Relaxed structures: ZrTiV10

In ZrTiV10, every Ti atom was replaced by Sc, Hf or Ta. Each began in the structure of ZrTiV10, and the atoms and the lattice relaxed within its symmetry.

ZrScV10 (C2/m), unstable to distortion according to a learned potential, relaxed in PBEsol:
{"group": "C2/m", "cell": {"a": 8.978, "b": 6.068, "c": 6.719, "beta": 109.45}, "sites": [["Sc", "2b", 0, 0.5, 0], ["V", "4e", 0.25, 0.25, 0], ["V", "4i", 0.1646, 0.5, 0.6632], ["V", "4i", 0.1667, 0, 0.6635], ["V", "8j", 0.0925, 0.249, 0.3696], ["Zr", "2a", 0, 0, 0]]}

ZrScV10 (C2/m), unstable to distortion according to a learned potential, relaxed in r2SCAN+SOC:
{"group": "C2/m", "cell": {"a": 9.107, "b": 6.119, "c": 6.775, "beta": 109.61}, "sites": [["Sc", "2b", 0, 0.5, 0], ["V", "4e", 0.25, 0.25, 0], ["V", "4i", 0.1652, 0.5, 0.6641], ["V", "4i", 0.1667, 0, 0.6648], ["V", "8j", 0.0934, 0.2488, 0.3731], ["Zr", "2a", 0, 0, 0]]}

HfZrV10 (C2/m), relaxed in PBEsol:
{"group": "C2/m", "cell": {"a": 8.841, "b": 6.099, "c": 6.77, "beta": 109.01}, "sites": [["Hf", "2b", 0, 0.5, 0], ["V", "4e", 0.25, 0.25, 0], ["V", "4i", 0.1646, 0.5, 0.6625], ["V", "4i", 0.1667, 0, 0.662], ["V", "8j", 0.0915, 0.2511, 0.3664], ["Zr", "2a", 0, 0, 0]]}

HfZrV10 (C2/m), relaxed in r2SCAN+SOC:
{"group": "C2/m", "cell": {"a": 8.975, "b": 6.167, "c": 6.791, "beta": 109.31}, "sites": [["Hf", "2b", 0, 0.5, 0], ["V", "4e", 0.25, 0.25, 0], ["V", "4i", 0.1649, 0.5, 0.664], ["V", "4i", 0.1671, 0, 0.6637], ["V", "8j", 0.0922, 0.2514, 0.3691], ["Zr", "2a", 0, 0, 0]]}

ZrTaV10 (C2/m), relaxed in PBEsol:
{"group": "C2/m", "cell": {"a": 8.674, "b": 6.082, "c": 6.763, "beta": 108.62}, "sites": [["Ta", "2b", 0, 0.5, 0], ["V", "4e", 0.25, 0.25, 0], ["V", "4i", 0.1646, 0.5, 0.6607], ["V", "4i", 0.1662, 0, 0.6601], ["V", "8j", 0.0894, 0.2555, 0.358], ["Zr", "2a", 0, 0, 0]]}

ZrTaV10 (C2/m), relaxed in r2SCAN+SOC:
{"group": "C2/m", "cell": {"a": 8.785, "b": 6.154, "c": 6.786, "beta": 108.99}, "sites": [["Ta", "2b", 0, 0.5, 0], ["V", "4e", 0.25, 0.25, 0], ["V", "4i", 0.1648, 0.5, 0.6625], ["V", "4i", 0.1665, 0, 0.6621], ["V", "8j", 0.0902, 0.2563, 0.3607], ["Zr", "2a", 0, 0, 0]]}
